Relaxed structures: NbMo5

Films of NbMo5 with (100) faces were cut to different thicknesses. Each has the bulk's composition, and bare surfaces. Indices refer to the conventional cell of the ordered crystal (P2/m). On the cubic axes of the simpler crystal in which Nb and Mo aren't told apart, (100) is of the type {111}. The in-plane lattice was held at the bulk's, and all atoms relaxed.

NbMo5 (P2/m), relaxed in r2SCAN:
{"group": "P2/m", "cell": {"a": 2.745, "b": 4.482, "c": 7.791, "beta": 90.02}, "sites": [["Mo", "1a", 0, 0, 0], ["Mo", "2m", 0.3331, 0, 0.6707], ["Mo", "2n", 0.3396, 0.5, 0.1629], ["Nb", "1f", 0, 0.5, 0.5]]}

The (100) surface of NbMo5 (P2/m), 5.5 Å film, relaxed in PBE:
12
Lattice="4.495 0 0 0 7.8144 0 0 0 17.6235" pbc="T T F"
Mo 0 2.498 6.811
Mo 2.248 6.625 6.82
Nb 2.248 3.922 7.455
Mo 0 7.797 7.568
Mo 2.248 1.315 8.301
Mo 0 5.191 8.325
Mo 0 2.622 9.298
Mo 2.248 6.498 9.322
Mo 0 0.016 10.056
Nb 2.248 3.891 10.169
Mo 2.248 1.188 10.803
Mo 0 5.315 10.812

The (100) surface of NbMo5 (P2/m), 5.5 Å film, relaxed in r2SCAN:
12
Lattice="4.4817 0 0 0 7.7916 0 0 0 17.6235" pbc="T T F"
Mo 0 2.475 6.819
Mo 2.241 6.618 6.829
Nb 2.241 3.913 7.458
Mo 0 7.775 7.574
Mo 2.241 1.312 8.304
Mo 0 5.174 8.33
Mo 0 2.616 9.293
Mo 2.241 6.478 9.319
Mo 0 0.016 10.05
Nb 2.241 3.877 10.166
Mo 2.241 1.172 10.795
Mo 0 5.316 10.804

The (100) surface of NbMo5 (P2/m), 8.3 Å film, relaxed in PBE:
18
Lattice="4.495 0 0 0 7.8144 0 0 0 20.3778" pbc="T T F"
Mo 0 2.482 6.779
Mo 2.248 6.621 6.791
Nb 2.248 3.919 7.408
Mo 0 7.804 7.543
Mo 2.248 1.32 8.294
Mo 0 5.19 8.278
Mo 0 2.589 9.244
Mo 2.248 6.526 9.234
Nb 2.248 3.906 10.189
Mo 0 7.813 10.189
Mo 2.248 1.286 11.144
Mo 0 5.223 11.134
Mo 0 2.623 12.1
Mo 2.248 6.493 12.084
Mo 0 0.008 12.834
Nb 2.248 3.893 12.97
Mo 2.248 1.191 13.587
Mo 0 5.331 13.598

The (100) surface of NbMo5 (P2/m), 8.3 Å film, relaxed in r2SCAN:
18
Lattice="4.4817 0 0 0 7.7916 0 0 0 20.3778" pbc="T T F"
Mo 0 2.463 6.789
Mo 2.241 6.612 6.801
Nb 2.241 3.909 7.413
Mo 0 7.783 7.556
Mo 2.241 1.319 8.303
Mo 0 5.176 8.288
Mo 0 2.582 9.24
Mo 2.241 6.508 9.23
Nb 2.241 3.895 10.189
Mo 0 7.791 10.189
Mo 2.241 1.282 11.147
Mo 0 5.208 11.138
Mo 0 2.613 12.09
Mo 2.241 6.471 12.075
Mo 0 0.007 12.821
Nb 2.241 3.881 12.964
Mo 2.241 1.178 13.577
Mo 0 5.326 13.589

The (100) surface of NbMo5 (P2/m), 11.0 Å film, relaxed in PBE:
24
Lattice="4.495 0 0 0 7.8144 0 0 0 23.132" pbc="T T F"
Mo 0 2.495 6.769
Mo 2.248 6.622 6.783
Nb 2.248 3.917 7.432
Mo 0 7.806 7.554
Mo 2.248 1.32 8.319
Mo 0 5.2 8.295
Mo 0 2.586 9.24
Mo 2.248 6.531 9.234
Nb 2.248 3.91 10.162
Mo 0 7.812 10.171
Mo 2.248 1.276 11.115
Mo 0 5.237 11.102
Mo 0 2.575 12.03
Mo 2.248 6.536 12.017
Mo 0 0 12.961
Nb 2.248 3.902 12.97
Mo 2.248 1.281 13.898
Mo 0 5.226 13.892
Mo 0 2.612 14.837
Mo 2.248 6.492 14.813
Mo 0 0.006 15.578
Nb 2.248 3.896 15.7
Mo 2.248 1.19 16.349
Mo 0 5.317 16.363

The (100) surface of NbMo5 (P2/m), 11.0 Å film, relaxed in r2SCAN:
24
Lattice="4.4817 0 0 0 7.7916 0 0 0 23.132" pbc="T T F"
Mo 0 2.483 6.785
Mo 2.241 6.61 6.797
Nb 2.241 3.908 7.445
Mo 0 7.785 7.569
Mo 2.241 1.317 8.329
Mo 0 5.188 8.306
Mo 0 2.578 9.245
Mo 2.241 6.514 9.238
Nb 2.241 3.898 10.168
Mo 0 7.791 10.175
Mo 2.241 1.271 11.12
Mo 0 5.224 11.104
Mo 0 2.565 12.028
Mo 2.241 6.518 12.012
Nb 2.241 3.891 12.964
Mo 0 7.791 12.957
Mo 2.241 1.275 13.894
Mo 0 5.212 13.888
Mo 0 2.601 14.826
Mo 2.241 6.472 14.803
Mo 0 0.005 15.563
Nb 2.241 3.882 15.687
Mo 2.241 1.179 16.335
Mo 0 5.307 16.347
